Relaxed structures: TlGaSeTe

In TlGaSeTe, every Tl atom was replaced by Ag or Au. Each began in the structure of TlGaSeTe, and the atoms and the lattice relaxed within its symmetry.

TlGaSeTe (R3m), relaxed in rVV10:
{"group": "R3m", "cell": {"a": 4.201, "c": 50.006}, "sites": [["Ga", "3a", 0, 0, 0.0013], ["Ga", "3a", 0, 0, 0.4422], ["Se", "3a", 0, 0, 0.0889], ["Se", "3a", 0, 0, 0.1903], ["Te", "3a", 0, 0, 0.5821], ["Te", "3a", 0, 0, 0.6933], ["Tl", "3a", 0, 0, 0.4964], ["Tl", "3a", 0, 0, 0.9477]]}

TlGaSeTe (R3m), relaxed in HSE06+D3(BJ):
{"group": "R3m", "cell": {"a": 4.035, "c": 48.97}, "sites": [["Ga", "3a", 0, 0, 0.0008], ["Ga", "3a", 0, 0, 0.4428], ["Se", "3a", 0, 0, 0.0889], ["Se", "3a", 0, 0, 0.1899], ["Te", "3a", 0, 0, 0.5825], ["Te", "3a", 0, 0, 0.6931], ["Tl", "3a", 0, 0, 0.4961], ["Tl", "3a", 0, 0, 0.9481]]}

AgGaSeTe (R3m), unstable to distortion according to a learned potential, relaxed in rVV10:
{"group": "R3m", "cell": {"a": 4.075, "c": 46.639}, "sites": [["Ag", "3a", 0, 0, 0.0575], ["Ag", "3a", 0, 0, 0.4984], ["Ga", "3a", 0, 0, 0.0028], ["Ga", "3a", 0, 0, 0.5527], ["Se", "3a", 0, 0, 0.8053], ["Se", "3a", 0, 0, 0.9098], ["Te", "3a", 0, 0, 0.3071], ["Te", "3a", 0, 0, 0.4241]]}

AuGaSeTe (R3m), unstable to distortion according to a learned potential, relaxed in rVV10:
{"group": "R3m", "cell": {"a": 4.0, "c": 47.373}, "sites": [["Au", "3a", 0, 0, 0.0564], ["Au", "3a", 0, 0, 0.5003], ["Ga", "3a", 0, 0, 0.0036], ["Ga", "3a", 0, 0, 0.5524], ["Se", "3a", 0, 0, 0.803], ["Se", "3a", 0, 0, 0.9097], ["Te", "3a", 0, 0, 0.308], ["Te", "3a", 0, 0, 0.4242]]}

AuGaSeTe (R3m), unstable to distortion according to a learned potential, relaxed in HSE06+D3(BJ) (doubtful: it relaxed to a cell whose proportions differ from the given one's by over 8%):
{"group": "R3m", "cell": {"a": 3.687, "c": 48.378}, "sites": [["Au", "3a", 0, 0, 0.4976], ["Au", "3a", 0, 0, 0.9445], ["Ga", "3a", 0, 0, 0.4477], ["Ga", "3a", 0, 0, 0.9948], ["Se", "3a", 0, 0, 0.0897], ["Se", "3a", 0, 0, 0.1997], ["Te", "3a", 0, 0, 0.5743], ["Te", "3a", 0, 0, 0.6939]]}

AuGaSeTe (R3m), held on the lattice of TlGaSeTe, relaxed in rVV10:
{"group": "R3m", "cell": {"a": 4.201, "c": 50.012}, "sites": [["Au", "3a", 0, 0, 0.5103], ["Au", "3a", 0, 0, 0.9354], ["Ga", "3a", 0, 0, 0.4595], ["Ga", "3a", 0, 0, 0.9861], ["Se", "3a", 0, 0, 0.1059], ["Se", "3a", 0, 0, 0.1892], ["Te", "3a", 0, 0, 0.5772], ["Te", "3a", 0, 0, 0.6786]]}

AuGaSeTe (R3m), held on the lattice of TlGaSeTe, relaxed in HSE06+D3(BJ):
{"group": "R3m", "cell": {"a": 4.037, "c": 48.937}, "sites": [["Au", "3a", 0, 0, 0.5119], ["Au", "3a", 0, 0, 0.9339], ["Ga", "3a", 0, 0, 0.4619], ["Ga", "3a", 0, 0, 0.9843], ["Se", "3a", 0, 0, 0.1075], ["Se", "3a", 0, 0, 0.1909], ["Te", "3a", 0, 0, 0.5748], ["Te", "3a", 0, 0, 0.6771]]}
